Monoclinic Hf5Ti5Nb2 from first principles

Hf5Ti5Nb2 was built from Ti5Nb (Cm; itself made from Ti by substitution) by making a 1 + 1 superlattice of Ti and Hf (010) planes ({11-20} on the underlying hexagonal axes).

Method
We optimised the atoms and lattice with plane-wave PBE in our DFT code, keeping the symmetry. For comparison we relaxed it with the machine-learned potential PET-OMAD-S.

Computing times, on virtual CPUs of a shared Intel Xeon (Granite Rapids) server
Method | k-points | One run
PBE (our DFT code) | 11×5×3 | 3.5 min on 2 CPUs
MS2 (VASP) | 11×5×3 | not given
PET-OMAD-S | n/a | under 1 s on 1 CPU
One run is the wall time to compute the 12-atom cell from scratch, at fixed geometry with those k-points, plus any analysis of its bands, orbitals and charges, which differs between methods.

The cell's proportions changed by 29% as it relaxed. The density of states is a broadened average over interpolated bands, and can be 20% or more from the value at the Fermi level itself.

Structure
Monoclinic, Pm (No. 6), with a = 6.737 Å, b = 3.442 Å, c = 10.501 Å, β = 105.0°
Hf 1a (0.722, 0, 0.9860), 1a (0.394, 0, 0.3213), 1a (0.278, 0, 0.0110), 1a (0.055, 0, 0.6507), 1a (0.937, 0, 0.3465)
Ti 1b (0.708, 1/2, 0.4958), 1b (0.389, 1/2, 0.8091), 1b (0.301, 1/2, 0.5252), 1b (0.043, 1/2, 0.1452), 1b (0.944, 1/2, 0.8462)
Nb 1a (0.606, 0, 0.6803), 1b (0.622, 1/2, 0.1828)

Properties
Formation energy (eV/atom): PBE gives 0.071, PET-OMAD-S gives 0.071
Volume per atom (Å³): PBE gives 19.60, PET-OMAD-S gives 18.91
Bulk modulus (GPa): PET-OMAD-S gives 104
Density of states within 0.4 eV of E_F (states/eV per atom): PBE gives 1.38

It has no band gap in PBE, and the states at the Fermi level are mainly Ti d and Hf d.

Stability
At 0 K, PET-OMAD-S finds no imaginary vibration in a supercell of 24 atoms. In PBE it is unstable against its elements.